Orthorhombic Sc2TiN2 from first principles

This crystal was derived from Sc2ZrN2 (Immm) by replacing Zr by Ti.

The DFT code relaxed the cell in r2SCAN, with the DFT code's soft PAW datasets, plane waves to 500 eV, Gaussian smearing of 0.1 eV. A copy was also relaxed with the hybrid HSE06.

Computing times, on virtual CPUs of a shared AMD EPYC server
Method | k-points | One run
r2SCAN | 13×13×13 | 60 s on 1 CPU
r2SCAN+rVV10 | 13×13×13 | 89 s on 1 CPU
HSE06 | 11×11×11 | 27 s on 8 CPUs
HISS | 11×11×11 | 35 s on 8 CPUs
PBEsol+DMFT (w2dynamics) | 12×12×12 | not given
One run is the wall time to compute the 5-atom cell from scratch, at fixed geometry with those k-points, plus any analysis of its bands, orbitals and charges, which differs between methods. DMFT's k-points and times are for primitive cells, which can have fewer atoms, and one run covers its bands and all the iterations of its loop.

The plasma energy is the unscreened one, from the bands' slopes on the Fermi surface, which was sampled on a fine grid of its own, and not on the k-mesh. It is not the plasmon's energy, which is shifted by transitions between bands. Among metals that have been measured, Drude fits to optical data mostly come within 10% of such values for simple and noble metals. They are up to about 40% lower for transition metals and their compounds, and lower still for strongly correlated ones. The mean over directions is a root mean square. The resistivity is only the part that phonons cause in a perfect, ordered crystal, by the Boltzmann equation with harmonic phonons and no thermal expansion. In tests, half of 74 compounds measured 1.1 to 2 times r2SCAN's value, or 1.2 to 2.1 times PBEsol's, in part from their defects. A quarter measured more, carbides often several times as much, and a few about a third less than was computed. The mean over directions is the inverse of the mean conductivity, and is near a polycrystal's value. HSE06 tends to make a metal's bands too wide and its moments too large, so a GGA is often nearer to measurement.

Formation energy (eV/atom): r2SCAN gives −1.657, HSE06 gives −1.565
Volume per atom (Å³): r2SCAN gives 12.96, HSE06 gives 12.83
Resistivity from phonons at 300 K (mean over directions), in μΩ cm: r2SCAN gives 30.5
Drude plasma energy (mean over directions), in eV: r2SCAN gives 3.98

It has no band gap in r2SCAN, and the states at the Fermi level are mainly Ti d and Sc d. It has none in HSE06 or HISS either. Dynamical mean-field theory (PBEsol+DMFT in w2dynamics; U = 4.6 eV and J = 0.57 eV on Ti d; a static U of 6 eV on N p) describes the paramagnet at 600 K. Such results depend on U and J, and some true Mott insulators stay metals. The paramagnet is a Fermi liquid. It has a mass enhancement of 1.1 and no large unscreened d moment.

At 0 K, r2SCAN finds no imaginary vibration in a supercell of 320 atoms.

data_Sc2TiN2
_symmetry_space_group_name_H-M 'Immm'
_symmetry_Int_Tables_number 71
_cell_length_a 3.09
_cell_length_b 4.508
_cell_length_c 9.302
_cell_angle_alpha 90
_cell_angle_beta 90
_cell_angle_gamma 90
loop_
_atom_site_label
_atom_site_fract_x
_atom_site_fract_y
_atom_site_fract_z
N1 0.5 0 0.1586
Sc1 0 0 0.3216
Ti1 0 0 0